Relaxed structures: TaSiC2

In TaSiC2, one Ta atom in 9 was replaced by V, Nb or In. All runs used one cell of 36 atoms, in which the atoms and the lattice relaxed.

TaSiC2 (P3m1), relaxed in r2SCAN (VASP):
{"group": "P3m1", "cell": {"a": 3.21, "c": 5.523}, "sites": [["C", "1b", "1/3", "2/3", 0.6529], ["C", "1c", "2/3", "1/3", 0.1005], ["Si", "1b", "1/3", "2/3", 0.0019], ["Ta", "1c", "2/3", "1/3", 0.4946]]}

V substituting for Ta in TaSiC2 (P3m1), 1 in 9, relaxed in r2SCAN (VASP):
{"group": "R3m", "cell": {"a": 9.596, "c": 16.479}, "sites": [["C", "3a", 0, 0, 0.1466], ["C", "3a", 0, 0, 0.4763], ["C", "3a", 0, 0, 0.8148], ["C", "9b", 0.106, 0.2119, 0.9942], ["C", "9b", 0.108, 0.554, 0.9945], ["C", "9b", 0.1106, 0.2212, 0.6627], ["C", "18c", 0.0002, 0.3337, 0.8111], ["Si", "9b", 0.11, 0.22, 0.7798], ["Si", "9b", 0.1101, 0.2203, 0.1107], ["Si", "9b", 0.1102, 0.5551, 0.1114], ["Ta", "3a", 0, 0, 0.2772], ["Ta", "3a", 0, 0, 0.6085], ["Ta", "18c", 0.0001, 0.3301, 0.9427], ["V", "3a", 0, 0, 0.9436]]}

V substituting for Ta in TaSiC2 (P3m1), 1 in 9, relaxed in PBEsol (VASP):
{"group": "R3m", "cell": {"a": 9.551, "c": 16.452}, "sites": [["C", "3a", 0, 0, 0.1467], ["C", "3a", 0, 0, 0.4763], ["C", "3a", 0, 0, 0.8158], ["C", "9b", 0.1055, 0.2109, 0.9939], ["C", "9b", 0.1081, 0.554, 0.9944], ["C", "9b", 0.1104, 0.2207, 0.6631], ["C", "18c", 0.0001, 0.3338, 0.8113], ["Si", "9b", 0.1099, 0.2199, 0.7804], ["Si", "9b", 0.1102, 0.5551, 0.1118], ["Si", "9b", 0.1102, 0.2203, 0.111], ["Ta", "3a", 0, 0, 0.2765], ["Ta", "3a", 0, 0, 0.6076], ["Ta", "18c", 0.0034, 0.3365, 0.6089], ["V", "3a", 0, 0, 0.9423]]}

Nb substituting for Ta in TaSiC2 (P3m1), 1 in 9, relaxed in r2SCAN (VASP):
{"group": "R3m", "cell": {"a": 9.631, "c": 16.564}, "sites": [["C", "3a", 0, 0, 0.1449], ["C", "3a", 0, 0, 0.4783], ["C", "3a", 0, 0, 0.8097], ["C", "9b", 0.1103, 0.5551, 0.3284], ["C", "9b", 0.1107, 0.5554, 0.9956], ["C", "9b", 0.111, 0.5555, 0.6624], ["C", "18c", 0, 0.3332, 0.8113], ["Nb", "3a", 0, 0, 0.9422], ["Si", "9b", 0.111, 0.222, 0.1119], ["Si", "9b", 0.111, 0.5555, 0.1118], ["Si", "9b", 0.111, 0.5555, 0.445], ["Ta", "3a", 0, 0, 0.2765], ["Ta", "3a", 0, 0, 0.6098], ["Ta", "18c", 0.0007, 0.3333, 0.9426]]}

Nb substituting for Ta in TaSiC2 (P3m1), 1 in 9, relaxed in PBEsol (VASP):
{"group": "R3m", "cell": {"a": 9.587, "c": 16.538}, "sites": [["C", "3a", 0, 0, 0.1449], ["C", "3a", 0, 0, 0.4767], ["C", "3a", 0, 0, 0.8117], ["C", "9b", 0.1104, 0.5552, 0.9951], ["C", "9b", 0.1108, 0.5554, 0.6623], ["C", "9b", 0.1109, 0.2217, 0.6624], ["C", "18c", 0.0001, 0.3332, 0.478], ["Nb", "3a", 0, 0, 0.608], ["Si", "9b", 0.111, 0.2219, 0.779], ["Si", "9b", 0.111, 0.5555, 0.779], ["Si", "9b", 0.111, 0.5555, 0.1122], ["Ta", "3a", 0, 0, 0.2756], ["Ta", "3a", 0, 0, 0.9425], ["Ta", "18c", 0.0001, 0.3341, 0.2754]]}

In substituting for Ta in TaSiC2 (P3m1), 1 in 9, relaxed in r2SCAN (VASP):
{"group": "R3m", "cell": {"a": 9.651, "c": 16.605}, "sites": [["C", "3a", 0, 0, 0.1405], ["C", "3a", 0, 0, 0.4851], ["C", "3a", 0, 0, 0.7998], ["C", "9b", 0.0975, 0.5487, 0.6623], ["C", "9b", 0.1025, 0.5513, 0.327], ["C", "9b", 0.1072, 0.2145, 0.333], ["C", "18c", 0.001, 0.3336, 0.8123], ["In", "3a", 0, 0, 0.9355], ["Si", "9b", 0.1074, 0.5537, 0.4422], ["Si", "9b", 0.11, 0.22, 0.4478], ["Si", "9b", 0.111, 0.5555, 0.7772], ["Ta", "3a", 0, 0, 0.2733], ["Ta", "3a", 0, 0, 0.6146], ["Ta", "18c", 0.0042, 0.3418, 0.9432]]}

In substituting for Ta in TaSiC2 (P3m1), 1 in 9, relaxed in PBEsol (VASP):
{"group": "R3m", "cell": {"a": 9.605, "c": 16.592}, "sites": [["C", "3a", 0, 0, 0.1522], ["C", "3a", 0, 0, 0.4663], ["C", "3a", 0, 0, 0.8071], ["C", "9b", 0.0974, 0.5487, 0.3289], ["C", "9b", 0.1026, 0.5513, 0.9939], ["C", "9b", 0.1072, 0.2145, 0.9997], ["C", "18c", 0.0011, 0.3338, 0.4791], ["In", "3a", 0, 0, 0.6014], ["Si", "9b", 0.1071, 0.5535, 0.1092], ["Si", "9b", 0.1099, 0.2199, 0.115], ["Si", "9b", 0.1108, 0.5554, 0.4443], ["Ta", "3a", 0, 0, 0.2814], ["Ta", "3a", 0, 0, 0.9389], ["Ta", "18c", 0.0041, 0.3417, 0.6092]]}
